Relaxed structures: MgTe

The amount of Be in MgTe was varied, by putting it in place of one Mg atom in cells of 48, 32 and 16 atoms. In each cell the atoms and the lattice relaxed.

Be substituting for Mg in MgTe (P63mc), 4.17% Be, relaxed in HSE06 (VASP):
{"group": "R3", "cell": {"a": 15.748, "c": 22.209}, "sites": [["Be", "3a", 0, 0, 0.5], ["Mg", "3a", 0, 0, 0.1678], ["Mg", "3a", 0, 0, 0.8363], ["Mg", "9b", 0.0003, 0.1636, 0.6644], ["Mg", "9b", 0.0005, 0.6669, 0.6679], ["Mg", "9b", 0.0058, 0.5033, 0.1666], ["Mg", "9b", 0.1642, 0, 0.337], ["Mg", "9b", 0.1653, 0.3338, 0.8345], ["Mg", "9b", 0.166, 0.4991, 0.6677], ["Mg", "9b", 0.1691, 0.8303, 0.1689], ["Te", "3a", 0, 0, 0.042], ["Te", "3a", 0, 0, 0.3872], ["Te", "3a", 0, 0, 0.7108], ["Te", "9b", 0.0004, 0.1498, 0.5378], ["Te", "9b", 0.0006, 0.6679, 0.8755], ["Te", "9b", 0.0018, 0.4999, 0.3751], ["Te", "9b", 0.0026, 0.1687, 0.2106], ["Te", "9b", 0.1658, 0.496, 0.5421], ["Te", "9b", 0.1667, 0.8332, 0.0431], ["Te", "9b", 0.1667, 0.3349, 0.3741]]}

Be substituting for Mg in MgTe (P63mc), 4.17% Be, relaxed in PBEsol (VASP):
{"group": "R3", "cell": {"a": 15.71, "c": 22.129}, "sites": [["Be", "3a", 0, 0, 0.4998], ["Mg", "3a", 0, 0, 0.1676], ["Mg", "3a", 0, 0, 0.8368], ["Mg", "9b", 0.0004, 0.1635, 0.6642], ["Mg", "9b", 0.0005, 0.6669, 0.668], ["Mg", "9b", 0.0062, 0.5033, 0.1665], ["Mg", "9b", 0.164, 0.0001, 0.3371], ["Mg", "9b", 0.1653, 0.3338, 0.8345], ["Mg", "9b", 0.1658, 0.4989, 0.6678], ["Mg", "9b", 0.1693, 0.8303, 0.1693], ["Te", "3a", 0, 0, 0.0417], ["Te", "3a", 0, 0, 0.3875], ["Te", "3a", 0, 0, 0.7111], ["Te", "9b", 0.0005, 0.1492, 0.5375], ["Te", "9b", 0.0006, 0.668, 0.8755], ["Te", "9b", 0.002, 0.4999, 0.3751], ["Te", "9b", 0.0027, 0.1687, 0.2105], ["Te", "9b", 0.1657, 0.4956, 0.5421], ["Te", "9b", 0.1666, 0.335, 0.3738], ["Te", "9b", 0.1667, 0.8332, 0.0433]]}

Be substituting for Mg in MgTe (P63mc), 4.17% Be, relaxed in r2SCAN (VASP):
{"group": "R3", "cell": {"a": 15.753, "c": 22.247}, "sites": [["Be", "3a", 0, 0, 0.8333], ["Mg", "3a", 0, 0, 0.1694], ["Mg", "3a", 0, 0, 0.5011], ["Mg", "9b", 0.0003, 0.1638, 0.9979], ["Mg", "9b", 0.0005, 0.6669, 0.0011], ["Mg", "9b", 0.0056, 0.5031, 0.4999], ["Mg", "9b", 0.1643, 0, 0.6702], ["Mg", "9b", 0.1654, 0.3337, 0.1677], ["Mg", "9b", 0.166, 0.4991, 0.001], ["Mg", "9b", 0.169, 0.8305, 0.5021], ["Te", "3a", 0, 0, 0.0441], ["Te", "3a", 0, 0, 0.3755], ["Te", "3a", 0, 0, 0.7201], ["Te", "9b", 0.0004, 0.1506, 0.8714], ["Te", "9b", 0.0006, 0.6679, 0.2089], ["Te", "9b", 0.0017, 0.4999, 0.7085], ["Te", "9b", 0.0025, 0.1686, 0.5439], ["Te", "9b", 0.1658, 0.4961, 0.8755], ["Te", "9b", 0.1666, 0.8332, 0.3765], ["Te", "9b", 0.1667, 0.3349, 0.7075]]}

Be substituting for Mg in MgTe (P63mc), 6.25% Be, relaxed in HSE06 (VASP):
32
Lattice="-6.8011 3.9266 7.3873 6.8009 -3.9265 7.387 4.5306 7.8476 7.3871" pbc="T T T"
Te 2.267 -1.273 2.772
Mg -2.227 1.332 3.754
Mg 2.22 1.334 3.751
Te -2.035 1.425 6.562
Te 2.042 1.437 6.557
Te 0.014 4.974 6.562
Mg 2.233 -1.258 7.359
Mg -4.448 2.645 7.366
Be 0.003 2.614 7.388
Mg 4.472 2.619 7.359
Mg 2.251 6.512 7.362
Te 0.001 2.615 9.883
Te 6.796 -1.308 10.107
Te 4.564 2.603 10.152
Te -2.3 6.524 10.159
Te 2.268 6.567 10.16
Mg -2.238 1.329 10.989
Mg 2.24 1.323 10.972
Mg -0.005 5.197 10.989
Mg 6.799 1.26 11.141
Mg 4.536 5.228 11.062
Te 2.243 1.321 13.769
Te 9.027 5.236 13.791
Te -0.026 5.262 13.791
Te 4.537 5.178 13.853
Te -2.221 9.18 13.853
Mg -0.021 2.628 14.718
Mg 2.282 6.566 14.749
Mg 4.551 2.527 14.753
Te 2.243 6.523 17.547
Te 6.824 6.517 17.539
Mg 4.536 5.229 18.449

Be substituting for Mg in MgTe (P63mc), 6.25% Be, relaxed in PBEsol (VASP):
32
Lattice="-6.7835 3.9165 7.3616 6.7831 -3.9162 7.3611 4.5187 7.8271 7.3614" pbc="T T T"
Te 2.26 -1.267 2.763
Mg -2.22 1.33 3.75
Mg 2.213 1.331 3.744
Te -2.02 1.424 6.548
Te 2.027 1.438 6.542
Te 0.016 4.951 6.548
Mg 2.226 -1.252 7.329
Mg -4.432 2.639 7.338
Mg 4.457 2.611 7.329
Mg 2.244 6.497 7.333
Be 0.003 2.607 7.366
Te 0.002 2.608 9.843
Te 6.777 -1.304 10.071
Te 4.556 2.595 10.116
Te -2.297 6.506 10.125
Te 2.262 6.554 10.125
Mg -2.231 1.327 10.946
Mg 2.234 1.319 10.927
Mg -0.005 5.182 10.946
Mg 4.522 5.215 11.021
Mg 6.781 1.255 11.111
Te 2.236 1.318 13.715
Te 9.001 5.223 13.74
Te -0.028 5.25 13.74
Te 4.524 5.161 13.807
Te -2.212 9.158 13.807
Mg 4.541 2.516 14.699
Mg -0.022 2.622 14.663
Mg 2.273 6.548 14.694
Te 2.233 6.505 17.486
Te 6.809 6.497 17.477
Mg 4.523 5.217 18.383

Be substituting for Mg in MgTe (P63mc), 6.25% Be, relaxed in r2SCAN (VASP):
32
Lattice="-6.8034 3.928 7.3994 6.8033 -3.9279 7.3991 4.5334 7.8522 7.3992" pbc="T T T"
Te 2.267 -1.275 2.775
Mg -2.23 1.331 3.757
Mg 2.223 1.334 3.753
Te -2.045 1.42 6.566
Te 2.052 1.433 6.561
Te 0.014 4.987 6.566
Mg 2.235 -1.261 7.373
Mg -4.453 2.645 7.379
Be 0.004 2.615 7.4
Mg 4.476 2.621 7.373
Mg 2.253 6.517 7.375
Te 0.002 2.616 9.91
Te 6.798 -1.307 10.124
Te 4.564 2.606 10.168
Te -2.299 6.528 10.174
Te 2.27 6.569 10.175
Mg -2.24 1.329 11.012
Mg 2.242 1.323 10.997
Mg -0.004 5.201 11.012
Mg 4.538 5.232 11.081
Mg 6.802 1.263 11.156
Te 2.245 1.321 13.794
Te 9.033 5.24 13.815
Te -0.025 5.264 13.815
Te 4.54 5.183 13.874
Te -2.222 9.183 13.874
Mg -0.02 2.629 14.744
Mg 4.553 2.533 14.778
Mg 2.282 6.568 14.774
Te 2.246 6.528 17.574
Te 6.825 6.522 17.567
Mg 4.538 5.232 18.48

Be substituting for Mg in MgTe (P63mc), 12.5% Be, relaxed in HSE06 (VASP):
16
Lattice="-4.4909 0.0115 -7.3365 4.4909 0.0115 -7.3365 4.4909 -7.7905 0.0123" pbc="T T T"
Te 4.491 -5.164 -11.953
Te 2.285 -1.261 -11.907
Mg 0 -2.61 -11.137
Mg 2.241 -6.429 -11
Te 0 -2.607 -8.352
Te 2.426 -6.375 -8.19
Te 6.555 -6.375 -8.19
Te 4.491 -2.8 -8.116
Mg 0 -5.187 -7.376
Mg -2.22 -1.285 -7.36
Mg 2.22 -1.285 -7.36
Be 4.491 -5.196 -7.334
Te 4.491 -5.214 -4.834
Te 2.206 -1.272 -4.57
Mg 2.25 -6.441 -3.663
Mg 0 -2.627 -3.575

Be substituting for Mg in MgTe (P63mc), 12.5% Be, relaxed in PBEsol (VASP):
16
Lattice="-4.4771 0.014 -7.3113 4.4771 0.014 -7.3113 4.4771 -7.7696 0.0149" pbc="T T T"
Te 4.477 -5.143 -11.913
Te 2.286 -1.249 -11.865
Mg 0 -2.598 -11.116
Mg 2.233 -6.404 -10.954
Te 0 -2.602 -8.337
Te 2.428 -6.352 -8.154
Te 6.526 -6.352 -8.154
Te 4.477 -2.8 -8.07
Mg 0 -5.174 -7.356
Be 4.477 -5.183 -7.304
Mg -2.21 -1.279 -7.338
Mg 2.21 -1.279 -7.338
Te 4.477 -5.203 -4.821
Te 2.191 -1.263 -4.554
Mg 2.244 -6.417 -3.643
Mg 0 -2.62 -3.548

Be substituting for Mg in MgTe (P63mc), 12.5% Be, relaxed in r2SCAN (VASP):
16
Lattice="-4.4951 0.0111 -7.3503 4.4951 0.0111 -7.3503 4.4951 -7.7974 0.0119" pbc="T T T"
Te 4.495 -5.17 -11.976
Te 2.285 -1.264 -11.931
Mg 0 -2.612 -11.147
Mg 2.243 -6.438 -11.022
Te 0 -2.609 -8.362
Te 2.42 -6.386 -8.211
Te 6.57 -6.386 -8.211
Te 4.495 -2.793 -8.14
Mg 0 -5.193 -7.389
Mg -2.224 -1.286 -7.371
Mg 2.224 -1.286 -7.371
Be 4.495 -5.199 -7.347
Te 4.495 -5.217 -4.834
Te 2.21 -1.275 -4.58
Mg 2.252 -6.449 -3.672
Mg 0 -2.628 -3.588
